Relaxed structures: InGa6AlP8

One point defect at a time was put into InGa6AlP8: Ga vacancy (site 2 of 6); Ga vacancy (site 4 of 6). The perfect cell has 32 atoms. Its lattice was held, and the atoms relaxed.

InGa6AlP8 (P1), relaxed in r2SCAN:
32
Lattice="-6.5596 1.9391 -0.0103 0 7.7563 0 2.3035 -3.8781 -13.2651" pbc="T T T"
P -3.215 -1.938 -13.243
P -3.215 1.94 -13.243
In -2.434 0 -11.823
In -2.434 3.879 -11.823
Ga 0.114 -0.001 -11.365
Ga 0.114 3.877 -11.365
P 0.669 -1.94 -10.093
P 0.669 1.938 -10.093
P -3.742 0.001 -9.631
P -3.742 3.879 -9.631
Ga -3.074 1.94 -8.421
Ga -3.074 5.818 -8.421
Ga -0.624 1.938 -8.069
Ga -0.624 5.817 -8.069
P 0.054 -0.001 -6.83
P 0.054 3.877 -6.83
P -4.331 1.94 -6.414
P -4.331 5.818 -6.414
Ga -3.652 0.001 -5.2
Ga -3.652 3.879 -5.2
Al -1.165 -0.001 -4.765
Al -1.165 3.878 -4.765
P -0.541 1.938 -3.505
P -0.541 5.816 -3.505
P -4.905 3.879 -3.181
P -4.905 7.757 -3.181
Ga -4.245 1.94 -1.966
Ga -4.245 5.818 -1.966
Ga -1.824 1.938 -1.464
Ga -1.824 5.816 -1.464
P -1.135 3.877 -0.233
P -1.135 7.755 -0.233

InGa6AlP8 (P1), relaxed in PBEsol:
32
Lattice="-6.5416 1.9326 -0.0107 0 7.7305 0 2.2963 -3.8653 -13.2169" pbc="T T T"
P -3.202 -1.932 -13.193
P -3.202 1.934 -13.193
In -2.428 0.001 -11.779
In -2.428 3.866 -11.779
Ga 0.113 -0.001 -11.324
Ga 0.113 3.864 -11.324
P 0.664 -1.934 -10.057
P 0.664 1.931 -10.057
P -3.728 0.002 -9.598
P -3.728 3.867 -9.598
Ga -3.064 1.934 -8.391
Ga -3.064 5.8 -8.391
Ga -0.624 1.932 -8.041
Ga -0.624 5.797 -8.041
P 0.051 -0.002 -6.809
P 0.051 3.864 -6.809
P -4.319 1.934 -6.391
P -4.319 5.799 -6.391
Ga -3.647 0.001 -5.182
Ga -3.647 3.866 -5.182
Al -1.167 -0.001 -4.749
Al -1.167 3.864 -4.749
P -0.541 1.931 -3.489
P -0.541 5.797 -3.489
P -4.889 3.867 -3.168
P -4.889 7.732 -3.168
Ga -4.229 1.934 -1.96
Ga -4.229 5.799 -1.96
Ga -1.818 1.931 -1.457
Ga -1.818 5.797 -1.457
P -1.133 3.864 -0.232
P -1.133 7.729 -0.232

A neutral Ga vacancy (site 2 of 6) in InGa6AlP8 (P1), 32-atom cell, relaxed in r2SCAN:
31
Lattice="-6.5596 1.9391 -0.0103 0 7.7563 0 2.3035 -3.8781 -13.2651" pbc="T T T"
P -3.198 -1.929 -13.258
In -2.498 0.105 -11.878
In -2.503 3.791 -11.877
Ga 0.032 0.008 -11.318
Ga 0.038 3.862 -11.338
P 0.62 -1.945 -10.083
P 0.647 1.938 -10.072
P -3.783 0.012 -9.654
P -3.764 3.882 -9.643
Ga -3.109 1.943 -8.424
Ga -3.105 5.828 -8.436
Ga -0.66 1.941 -8.051
Ga -0.663 5.812 -8.05
P 0.039 -0.003 -6.82
P 0.04 3.878 -6.813
P -4.353 1.948 -6.41
P -4.343 5.821 -6.41
Ga -3.68 0.01 -5.176
Ga -3.699 3.879 -5.149
Al -1.187 0.036 -4.758
Al -1.2 3.845 -4.756
P -0.448 5.814 -3.558
P -0.476 1.946 -3.482
P -4.876 4.001 -3.105
P -4.846 7.661 -3.128
Ga -4.302 1.954 -2.061
Ga -1.885 1.934 -1.536
Ga -1.238 5.762 -1.353
P -1.128 3.773 -0.152
P -5.494 5.829 -0.226
P -1.136 7.801 -0.197

A neutral Ga vacancy (site 2 of 6) in InGa6AlP8 (P1), 32-atom cell, relaxed in PBEsol:
31
Lattice="-6.5416 1.9326 -0.0107 0 7.7305 0 2.2963 -3.8653 -13.2169" pbc="T T T"
P -3.173 -1.911 -13.213
In -2.5 0.144 -11.86
In -2.502 3.767 -11.856
Ga 0.017 0.011 -11.265
Ga 0.033 3.845 -11.299
P 0.606 -1.941 -10.044
P 0.643 1.933 -10.03
P -3.773 0.023 -9.635
P -3.744 3.867 -9.621
Ga -3.099 1.939 -8.391
Ga -3.094 5.814 -8.42
Ga -0.657 1.934 -8.015
Ga -0.663 5.791 -8.013
P 0.039 -0.005 -6.791
P 0.042 3.864 -6.782
P -4.337 1.942 -6.375
P -4.322 5.803 -6.39
Ga -3.671 0.009 -5.145
Ga -3.7 3.869 -5.118
Al -1.182 0.037 -4.73
Al -1.206 3.826 -4.733
P -0.46 1.943 -3.454
P -0.437 5.785 -3.542
P -4.845 4.032 -3.056
P -4.822 7.595 -3.09
Ga -4.297 1.944 -2.078
Ga -1.891 1.909 -1.535
Ga -1.225 5.727 -1.34
P -5.497 5.829 -0.309
P -1.124 7.771 -0.191
P -1.15 3.737 -0.145

A neutral Ga vacancy (site 4 of 6) in InGa6AlP8 (P1), 32-atom cell, relaxed in r2SCAN:
31
Lattice="-6.5596 1.9391 -0.0103 0 7.7563 0 2.3035 -3.8781 -13.2651" pbc="T T T"
P -3.199 -1.939 -13.248
P -3.186 1.945 -13.238
In -2.37 -0.006 -11.843
In -2.365 3.891 -11.837
Ga 0.172 -0.051 -11.367
Ga 0.18 3.939 -11.357
P 0.649 1.939 -10.106
P 0.605 -1.929 -10.016
P -3.774 0.083 -9.69
P -3.742 3.835 -9.651
Ga -3.67 5.857 -8.496
Ga -3.034 1.934 -8.347
Ga -0.576 1.92 -8
P 0.032 -0.096 -6.882
P 0.03 3.945 -6.867
P -4.404 1.934 -6.414
P -4.41 5.804 -6.31
Ga -3.611 0.037 -5.184
Ga -3.603 3.825 -5.166
Al -1.108 0.009 -4.809
Al -1.111 3.861 -4.787
P -0.507 1.931 -3.498
P -0.516 5.818 -3.523
P -4.883 3.876 -3.166
P -4.889 7.758 -3.179
Ga -4.205 1.933 -1.955
Ga -4.205 5.822 -1.959
Ga -1.783 1.937 -1.465
Ga -1.783 5.816 -1.483
P -1.099 3.883 -0.247
P -1.107 7.747 -0.247

A neutral Ga vacancy (site 4 of 6) in InGa6AlP8 (P1), 32-atom cell, relaxed in PBEsol:
31
Lattice="-6.5416 1.9326 -0.0107 0 7.7305 0 2.2963 -3.8653 -13.2169" pbc="T T T"
P -3.187 -1.933 -13.198
P -3.175 1.939 -13.187
In -2.364 -0.007 -11.799
In -2.356 3.878 -11.788
Ga 0.171 -0.062 -11.313
Ga 0.185 3.938 -11.302
P 0.637 1.933 -10.067
P 0.585 -1.922 -9.924
P -3.764 0.096 -9.656
P -3.733 3.818 -9.619
Ga -3.661 5.842 -8.467
Ga -3.014 1.932 -8.31
Ga -0.563 1.916 -7.957
P 0.021 -0.137 -6.894
P 0.036 3.97 -6.875
P -4.402 1.921 -6.396
P -4.395 5.785 -6.278
Ga -3.599 0.04 -5.167
Ga -3.596 3.803 -5.153
Al -1.101 0.009 -4.809
Al -1.105 3.847 -4.79
P -0.505 1.924 -3.493
P -0.522 5.797 -3.512
P -4.865 3.864 -3.157
P -4.878 7.732 -3.171
Ga -4.192 1.925 -1.951
Ga -4.192 5.805 -1.953
Ga -1.777 1.93 -1.464
Ga -1.78 5.795 -1.473
P -1.101 3.867 -0.24
P -1.109 7.723 -0.24
